Relaxed structures: BaSnO3

The amount of S in BaSnO3 was varied, by putting it in place of one O atom in cells of 40, 20 and 10 atoms. In each cell the atoms and the lattice relaxed.

BaSnO3 (Pm-3m), relaxed in AM05 (Quantum ESPRESSO):
{"group": "Pm-3m", "cell": {"a": 4.139}, "sites": [["Ba", "1a", 0, 0, 0], ["O", "3c", 0, 0.5, 0.5], ["Sn", "1b", 0.5, 0.5, 0.5]]}

BaSnO3 (Pm-3m), relaxed in SCAN (VASP):
{"group": "Pm-3m", "cell": {"a": 4.128}, "sites": [["Ba", "1a", 0, 0, 0], ["O", "3c", 0, 0.5, 0.5], ["Sn", "1b", 0.5, 0.5, 0.5]]}

BaSnO3 (Pm-3m), relaxed in LDA (SIESTA):
{"group": "Pm-3m", "cell": {"a": 4.111}, "sites": [["Ba", "1a", 0, 0, 0], ["O", "3c", 0, 0.5, 0.5], ["Sn", "1b", 0.5, 0.5, 0.5]]}

S substituting for O in BaSnO3 (Pm-3m), 4.17% S, relaxed in HSE06 (our DFT code):
{"group": "P4/mmm", "cell": {"a": 8.245, "c": 8.507}, "sites": [["Ba", "4j", 0.2588, 0.2588, 0], ["Ba", "4k", 0.253, 0.253, 0.5], ["O", "1b", 0, 0, 0.5], ["O", "1c", 0.5, 0.5, 0], ["O", "1d", 0.5, 0.5, 0.5], ["O", "2e", 0, 0.5, 0.5], ["O", "2f", 0, 0.5, 0], ["O", "8s", 0, 0.2522, 0.2645], ["O", "8t", 0.2513, 0.5, 0.2476], ["S", "1a", 0, 0, 0], ["Sn", "2g", 0, 0, 0.2717], ["Sn", "2h", 0.5, 0.5, 0.2512], ["Sn", "4i", 0, 0.5, 0.2529]]}

S substituting for O in BaSnO3 (Pm-3m), 4.17% S, relaxed in PBEsol (our DFT code):
{"group": "P4/mmm", "cell": {"a": 8.248, "c": 8.5}, "sites": [["Ba", "4j", 0.2589, 0.2589, 0], ["Ba", "4k", 0.2529, 0.2529, 0.5], ["O", "1b", 0, 0, 0.5], ["O", "1c", 0.5, 0.5, 0], ["O", "1d", 0.5, 0.5, 0.5], ["O", "2e", 0, 0.5, 0.5], ["O", "2f", 0, 0.5, 0], ["O", "8s", 0, 0.2521, 0.265], ["O", "8t", 0.2512, 0.5, 0.2469], ["S", "1a", 0, 0, 0], ["Sn", "2g", 0, 0, 0.2713], ["Sn", "2h", 0.5, 0.5, 0.2511], ["Sn", "4i", 0, 0.5, 0.2526]]}

S substituting for O in BaSnO3 (Pm-3m), 4.17% S, relaxed in r2SCAN (our DFT code):
{"group": "P4/mmm", "cell": {"a": 8.268, "c": 8.521}, "sites": [["Ba", "4j", 0.2587, 0.2587, 0], ["Ba", "4k", 0.2531, 0.2531, 0.5], ["O", "1b", 0, 0, 0.5], ["O", "1c", 0.5, 0.5, 0], ["O", "1d", 0.5, 0.5, 0.5], ["O", "2e", 0, 0.5, 0.5], ["O", "2f", 0, 0.5, 0], ["O", "8s", 0, 0.2522, 0.2643], ["O", "8t", 0.2512, 0.5, 0.2478], ["S", "1a", 0, 0, 0], ["Sn", "2g", 0, 0, 0.2715], ["Sn", "2h", 0.5, 0.5, 0.2512], ["Sn", "4i", 0, 0.5, 0.2529]]}

S substituting for O in BaSnO3 (Pm-3m), 4.17% S, relaxed in LDA (SIESTA):
{"group": "P4/mmm", "cell": {"a": 8.238, "c": 8.472}, "sites": [["Ba", "4j", 0.2594, 0.2594, 0], ["Ba", "4k", 0.2527, 0.2527, 0.5], ["O", "1b", 0, 0, 0.5], ["O", "1c", 0.5, 0.5, 0], ["O", "1d", 0.5, 0.5, 0.5], ["O", "2e", 0, 0.5, 0.5], ["O", "2f", 0, 0.5, 0], ["O", "8s", 0, 0.252, 0.2653], ["O", "8t", 0.2511, 0.5, 0.2462], ["S", "1a", 0, 0, 0], ["Sn", "2g", 0, 0, 0.2711], ["Sn", "2h", 0.5, 0.5, 0.2513], ["Sn", "4i", 0, 0.5, 0.2522]]}

S substituting for O in BaSnO3 (Pm-3m), 8.33% S, relaxed in HSE06 (our DFT code):
{"group": "I4/mmm", "cell": {"a": 8.261, "c": 8.742}, "sites": [["Ba", "8h", 0.2435, 0.2435, 0.5], ["O", "2b", 0, 0, 0.5], ["O", "4c", 0, 0.5, 0], ["O", "16n", 0, 0.251, 0.2676], ["S", "2a", 0, 0, 0], ["Sn", "4d", 0, 0.5, 0.25], ["Sn", "4e", 0, 0, 0.271]]}

S substituting for O in BaSnO3 (Pm-3m), 8.33% S, relaxed in PBEsol (our DFT code):
{"group": "I4/mmm", "cell": {"a": 8.265, "c": 8.733}, "sites": [["Ba", "8h", 0.2432, 0.2432, 0.5], ["O", "2b", 0, 0, 0.5], ["O", "4c", 0, 0.5, 0], ["O", "16n", 0, 0.251, 0.2691], ["S", "2a", 0, 0, 0], ["Sn", "4d", 0, 0.5, 0.25], ["Sn", "4e", 0, 0, 0.2707]]}

S substituting for O in BaSnO3 (Pm-3m), 8.33% S, relaxed in r2SCAN (our DFT code):
{"group": "I4/mmm", "cell": {"a": 8.287, "c": 8.75}, "sites": [["Ba", "8h", 0.2437, 0.2437, 0.5], ["O", "2b", 0, 0, 0.5], ["O", "4c", 0, 0.5, 0], ["O", "16n", 0, 0.251, 0.2671], ["S", "2a", 0, 0, 0], ["Sn", "4d", 0, 0.5, 0.25], ["Sn", "4e", 0, 0, 0.2708]]}

S substituting for O in BaSnO3 (Pm-3m), 8.33% S, relaxed in LDA (SIESTA):
{"group": "I4/mmm", "cell": {"a": 8.26, "c": 8.704}, "sites": [["Ba", "8h", 0.2425, 0.2425, 0.5], ["O", "2b", 0, 0, 0.5], ["O", "4c", 0, 0.5, 0], ["O", "16n", 0, 0.251, 0.2704], ["S", "2a", 0, 0, 0], ["Sn", "4d", 0, 0.5, 0.25], ["Sn", "4e", 0, 0, 0.2702]]}

S substituting for O in BaSnO3 (Pm-3m), 16.7% S, relaxed in HSE06 (our DFT code):
10
Lattice="4.514 0.0218 4.1738 0 4.1957 4.1957 -4.514 0.0218 4.1738" pbc="T T T"
Ba -4.498 0.205 4.368
O 0.016 1.944 6.107
Sn -2.076 2.069 6.231
Sn 2.108 2.069 6.231
O -1.997 4.168 6.24
O 2.029 4.168 6.24
S -4.498 2.376 6.538
O -1.997 2.078 8.331
O 2.029 2.078 8.331
Ba 0.016 4.137 8.299

S substituting for O in BaSnO3 (Pm-3m), 16.7% S, relaxed in PBEsol (our DFT code):
10
Lattice="4.5054 0.0265 4.1804 0 4.2069 4.2069 -4.5054 0.0265 4.1804" pbc="T T T"
Ba -4.489 0.219 4.383
O 0.016 1.924 6.088
Sn -2.07 2.076 6.24
Sn 2.103 2.076 6.24
O -1.951 4.181 6.263
O 1.984 4.181 6.263
S -4.489 2.405 6.569
O -1.951 2.098 8.346
O 1.984 2.098 8.346
Ba 0.016 4.147 8.312

S substituting for O in BaSnO3 (Pm-3m), 16.7% S, relaxed in r2SCAN (our DFT code):
10
Lattice="4.5213 0.0211 4.1884 0 4.2095 4.2095 -4.5213 0.0211 4.1884" pbc="T T T"
Ba -4.505 0.194 4.372
O 0.016 1.957 6.135
Sn -2.079 2.076 6.254
Sn 2.112 2.076 6.254
O -2.008 4.183 6.264
O 2.04 4.183 6.264
S -4.505 2.372 6.55
Ba 0.016 4.153 8.331
O -2.008 2.086 8.361
O 2.04 2.086 8.361

S substituting for O in BaSnO3 (Pm-3m), 16.7% S, relaxed in AM05 (Quantum ESPRESSO):
10
Lattice="4.5234 0.0243 4.1993 0 4.2237 4.2237 -4.5234 0.0243 4.1993" pbc="T T T"
Ba -4.507 0.21 4.396
O 0.016 1.939 6.125
Sn -2.08 2.084 6.269
Sn 2.113 2.084 6.269
O -1.971 4.197 6.29
O 2.004 4.197 6.29
S -4.507 2.401 6.586
Ba 0.016 4.164 8.349
O -1.971 2.104 8.383
O 2.004 2.104 8.383

S substituting for O in BaSnO3 (Pm-3m), 16.7% S, relaxed in SCAN (VASP):
10
Lattice="4.5122 0.0217 4.1878 0 4.2096 4.2096 -4.5122 0.0217 4.1878" pbc="T T T"
Ba -4.496 0.193 4.37
O 0.016 1.951 6.127
Sn -2.076 2.08 6.257
Sn 2.109 2.08 6.257
O -1.998 4.184 6.263
O 2.031 4.184 6.263
S -4.496 2.374 6.551
Ba 0.016 4.154 8.331
O -1.998 2.086 8.361
O 2.031 2.086 8.361

S substituting for O in BaSnO3 (Pm-3m), 16.7% S, relaxed in LDA (SIESTA):
10
Lattice="4.4863 0.0354 4.1828 0 4.2182 4.2182 -4.4863 0.0354 4.1828" pbc="T T T"
Ba -4.47 0.234 4.392
O 0.016 1.907 6.065
Sn -2.061 2.085 6.243
Sn 2.094 2.085 6.243
O -1.906 4.194 6.285
O 1.939 4.194 6.285
S -4.47 2.443 6.601
Ba 0.016 4.165 8.323
O -1.906 2.127 8.352
O 1.939 2.127 8.352
